Computed properties of Pd2AuCu2 (C2/m)

The starting structure is a calculated one from the Alexandria database (agm005818515).

Method
The geometry is from r2SCAN (500 eV cutoff) under symmetry constraints. Values from the hybrid HSE06, PBEsol and the machine-learned potential PET-OMat-S follow a separate relaxation.

Computing times, on virtual CPUs of a shared Intel Xeon server
Method | k-points | One run
r2SCAN | 11×11×8 | 2.1 min on 2 CPUs
PBEsol | 11×11×8 | 2.2 min on 1 CPU
r2SCAN (second run) | 11×11×8 | 2.1 min on 2 CPUs
HSE06 | 9×9×7 | 76 s on 6 CPUs
PET-OMat-S | n/a | under 1 s on 1 CPU
PBEsol+DMFT (w2dynamics) | 10×10×10 | not given
One run is the wall time to compute the 5-atom cell from scratch, at fixed geometry with those k-points, plus any analysis of its bands, orbitals and charges, which differs between methods. DMFT's k-points and times are for primitive cells, which can have fewer atoms, and one run covers its bands and all the iterations of its loop.

HSE06 tends to make a metal's bands too wide and its moments too large, so a GGA is often nearer to measurement. The density of states is a broadened average over interpolated bands, and can be 20% or more from the value at the Fermi level itself.

Structure
The crystal is monoclinic (C2/m). Its primitive cell in JSON:
{"lattice_angstrom": [[4.1605, -1.9571, -0.0264], [4.1605, 1.9571, -0.0264], [-3.8473, 0.0, 4.3687]], "species": ["Cu", "Cu", "Pd", "Pd", "Au"], "fractional": [[0.407, 0.407, 0.212], [0.593, 0.593, 0.788], [0.2024, 0.2024, 0.6164], [0.7976, 0.7976, 0.3836], [0.0, 0.0, 0.0]]}

Properties
Property | r2SCAN | HSE06 | PBEsol | PET-OMat-S
Formation energy (eV/atom) | −0.116 | −0.185 | −0.100 | −0.114
Volume per atom (Å³) | 14.15 | 14.38 | 13.85 | 14.53
Bulk modulus (GPa) | n/a | n/a | 183 | 150
Density of states within 0.4 eV of E_F (states/eV per atom) | 0.38 | 0.23 | 0.47 | n/a
Shear modulus (GPa) | n/a | n/a | 47 | 41
Debye temperature from elasticity (K) | n/a | n/a | 266 | 251

It has no band gap in r2SCAN. It has none in HSE06 either. Dynamical mean-field theory (PBEsol+DMFT in w2dynamics; U = 5.1 eV and J = 0.7 eV on Pd d) describes the paramagnet at 600 K. Such results depend on U and J. The paramagnet is a Fermi liquid. It has a mass enhancement of 1.0 and no large unscreened d moment.

Stability
At 0 K, r2SCAN finds no imaginary vibration at the zone centre.